Relaxed structures: Mg

The crystal structure of Mg was changed from R-3m to bcc, fcc or hcp. The composition was held, and the atoms and the lattice relaxed within each structure's symmetry.

Mg (R-3m), relaxed in LDA (Quantum ESPRESSO):
{"group": "R-3m", "cell": {"a": 3.125, "c": 23.042}, "sites": [["Mg", "3a", 0, 0, 0], ["Mg", "6c", 0, 0, 0.222]]}

Mg (R-3m), relaxed in r2SCAN (VASP):
{"group": "R-3m", "cell": {"a": 3.164, "c": 23.326}, "sites": [["Mg", "3a", 0, 0, 0], ["Mg", "6c", 0, 0, 0.222]]}

Mg (Im-3m), unstable to distortion according to a learned potential, relaxed in LDA (Quantum ESPRESSO):
{"group": "Im-3m", "cell": {"a": 3.502}, "sites": [["Mg", "2a", 0, 0, 0]]}
